Relaxed structures: IrSnTe4

In IrSnTe4, every Sn atom was replaced by Ge, Zr or Pb. Each began in the structure of IrSnTe4, and the atoms and the lattice relaxed within its symmetry.

IrSnTe4 (P2/m), relaxed in r2SCAN+rVV10 (our DFT code):
{"group": "P2/m", "cell": {"a": 5.538, "b": 4.076, "c": 7.256, "beta": 91.85}, "sites": [["Ir", "1f", 0, 0.5, 0.5], ["Sn", "1a", 0, 0, 0], ["Te", "2m", 0.2526, 0, 0.3613], ["Te", "2n", 0.2831, 0.5, 0.803]]}

IrSnTe4 (P2/m), relaxed in LDA (SIESTA):
{"group": "P2/m", "cell": {"a": 5.398, "b": 4.051, "c": 7.254, "beta": 91.9}, "sites": [["Ir", "1f", 0, 0.5, 0.5], ["Sn", "1a", 0, 0, 0], ["Te", "2m", 0.258, 0, 0.3609], ["Te", "2n", 0.2923, 0.5, 0.8007]]}

IrGeTe4 (P2/m), relaxed in rVV10 (our DFT code):
{"group": "P2/m", "cell": {"a": 5.531, "b": 4.103, "c": 7.191, "beta": 91.57}, "sites": [["Ge", "1a", 0, 0, 0], ["Ir", "1f", 0, 0.5, 0.5], ["Te", "2m", 0.2586, 0, 0.3533], ["Te", "2n", 0.2778, 0.5, 0.8131]]}

IrZrTe4 (P2/m), unstable to distortion according to a learned potential, relaxed in rVV10 (our DFT code):
{"group": "P2/m", "cell": {"a": 6.403, "b": 3.976, "c": 6.818, "beta": 92.26}, "sites": [["Ir", "1e", 0.5, 0.5, 0], ["Te", "2m", 0.3536, 0, 0.7525], ["Te", "2n", 0.1822, 0.5, 0.2702], ["Zr", "1a", 0, 0, 0]]}

IrPbTe4 (P2/m), relaxed in rVV10 (our DFT code):
{"group": "P2/m", "cell": {"a": 5.487, "b": 4.192, "c": 7.742, "beta": 93.08}, "sites": [["Ir", "1f", 0, 0.5, 0.5], ["Pb", "1a", 0, 0, 0], ["Te", "2m", 0.259, 0, 0.3709], ["Te", "2n", 0.301, 0.5, 0.7896]]}

IrPbTe4 (P2/m), relaxed in LDA (SIESTA):
{"group": "P2/m", "cell": {"a": 5.32, "b": 4.07, "c": 7.521, "beta": 92.93}, "sites": [["Ir", "1f", 0, 0.5, 0.5], ["Pb", "1a", 0, 0, 0], ["Te", "2m", 0.2606, 0, 0.3684], ["Te", "2n", 0.3055, 0.5, 0.7896]]}

IrGeTe4 (P2/m), held on the lattice of IrSnTe4, relaxed in r2SCAN+rVV10 (our DFT code):
{"group": "P2/m", "cell": {"a": 5.538, "b": 4.076, "c": 7.256, "beta": 91.86}, "sites": [["Ge", "1a", 0, 0, 0], ["Ir", "1f", 0, 0.5, 0.5], ["Te", "2m", 0.2513, 0, 0.3552], ["Te", "2n", 0.267, 0.5, 0.8114]]}

IrGeTe4 (P2/m), held on the lattice of IrSnTe4, relaxed in rVV10 (our DFT code):
{"group": "P2/m", "cell": {"a": 5.607, "b": 4.164, "c": 7.434, "beta": 92.05}, "sites": [["Ge", "1a", 0, 0, 0], ["Ir", "1f", 0, 0.5, 0.5], ["Te", "2m", 0.2541, 0, 0.3571], ["Te", "2n", 0.2717, 0.5, 0.8094]]}
